Relaxed structures: CsLi2TeCl

In CsLi2TeCl, every Cl atom was replaced by Br or I. Each began in the structure of CsLi2TeCl, and the atoms and the lattice relaxed within its symmetry.

CsLi2TeCl (I4mm), relaxed in LDA (GPAW):
{"group": "I4mm", "cell": {"a": 4.411, "c": 13.571}, "sites": [["Cl", "2a", 0, 0, 0.6614], ["Cs", "2a", 0, 0, 0.0091], ["Li", "4b", 0, 0.5, 0.2529], ["Te", "2a", 0, 0, 0.3586]]}

CsLi2TeCl (I4mm), relaxed in r2SCAN (VASP):
{"group": "I4mm", "cell": {"a": 4.556, "c": 14.162}, "sites": [["Cl", "2a", 0, 0, 0.6653], ["Cs", "2a", 0, 0, 0.0063], ["Li", "4b", 0, 0.5, 0.2546], ["Te", "2a", 0, 0, 0.3543]]}

CsLi2TeCl (I4mm), relaxed in r2SCAN-L (VASP):
{"group": "I4mm", "cell": {"a": 4.527, "c": 14.054}, "sites": [["Cl", "2a", 0, 0, 0.6639], ["Cs", "2a", 0, 0, 0.0072], ["Li", "4b", 0, 0.5, 0.2549], ["Te", "2a", 0, 0, 0.3541]]}

CsLi2TeBr (I4mm), relaxed in LDA (GPAW):
{"group": "I4mm", "cell": {"a": 4.475, "c": 14.009}, "sites": [["Br", "2a", 0, 0, 0.6558], ["Cs", "2a", 0, 0, 0.0042], ["Li", "4b", 0, 0.5, 0.2581], ["Te", "2a", 0, 0, 0.3587]]}

CsLi2TeBr (I4mm), relaxed in r2SCAN (VASP):
{"group": "I4mm", "cell": {"a": 4.612, "c": 14.636}, "sites": [["Br", "2a", 0, 0, 0.6597], ["Cs", "2a", 0, 0, 0.0021], ["Li", "4b", 0, 0.5, 0.2592], ["Te", "2a", 0, 0, 0.3547]]}

CsLi2TeBr (I4mm), relaxed in r2SCAN-L (VASP):
{"group": "I4mm", "cell": {"a": 4.599, "c": 14.467}, "sites": [["Br", "2a", 0, 0, 0.6587], ["Cs", "2a", 0, 0, 0.0029], ["Li", "4b", 0, 0.5, 0.2595], ["Te", "2a", 0, 0, 0.3543]]}

CsLi2TeI (I4mm), relaxed in LDA (GPAW):
{"group": "I4mm", "cell": {"a": 4.545, "c": 14.828}, "sites": [["Cs", "2a", 0, 0, 0.995], ["I", "2a", 0, 0, 0.65], ["Li", "4b", 0, 0.5, 0.2653], ["Te", "2a", 0, 0, 0.3593]]}

CsLi2TeI (I4mm), relaxed in r2SCAN (VASP):
{"group": "I4mm", "cell": {"a": 4.695, "c": 15.477}, "sites": [["Cs", "2a", 0, 0, 0.9935], ["I", "2a", 0, 0, 0.6538], ["Li", "4b", 0, 0.5, 0.2663], ["Te", "2a", 0, 0, 0.3551]]}

CsLi2TeI (I4mm), relaxed in r2SCAN-L (VASP):
{"group": "I4mm", "cell": {"a": 4.653, "c": 15.323}, "sites": [["Cs", "2a", 0, 0, 0.9939], ["I", "2a", 0, 0, 0.6526], ["Li", "4b", 0, 0.5, 0.2666], ["Te", "2a", 0, 0, 0.3553]]}

CsLi2TeBr (I4mm), held on the lattice of CsLi2TeCl, relaxed in PBEsol (Quantum ESPRESSO):
{"group": "I4mm", "cell": {"a": 4.494, "c": 13.985}, "sites": [["Br", "2a", 0, 0, 0.6561], ["Cs", "2a", 0, 0, 0.0041], ["Li", "4b", 0, 0.5, 0.2579], ["Te", "2a", 0, 0, 0.359]]}

CsLi2TeBr (I4mm), held on the lattice of CsLi2TeCl, relaxed in LDA (GPAW):
{"group": "I4mm", "cell": {"a": 4.411, "c": 13.569}, "sites": [["Br", "2a", 0, 0, 0.6537], ["Cs", "2a", 0, 0, 0.0074], ["Li", "4b", 0, 0.5, 0.2568], ["Te", "2a", 0, 0, 0.3602]]}

CsLi2TeBr (I4mm), held on the lattice of CsLi2TeCl, relaxed in r2SCAN (VASP):
{"group": "I4mm", "cell": {"a": 4.556, "c": 14.169}, "sites": [["Br", "2a", 0, 0, 0.6574], ["Cs", "2a", 0, 0, 0.0054], ["Li", "4b", 0, 0.5, 0.258], ["Te", "2a", 0, 0, 0.3561]]}

CsLi2TeBr (I4mm), held on the lattice of CsLi2TeCl, relaxed in r2SCAN-L (VASP):
{"group": "I4mm", "cell": {"a": 4.528, "c": 14.052}, "sites": [["Br", "2a", 0, 0, 0.6569], ["Cs", "2a", 0, 0, 0.0062], ["Li", "4b", 0, 0.5, 0.2579], ["Te", "2a", 0, 0, 0.356]]}
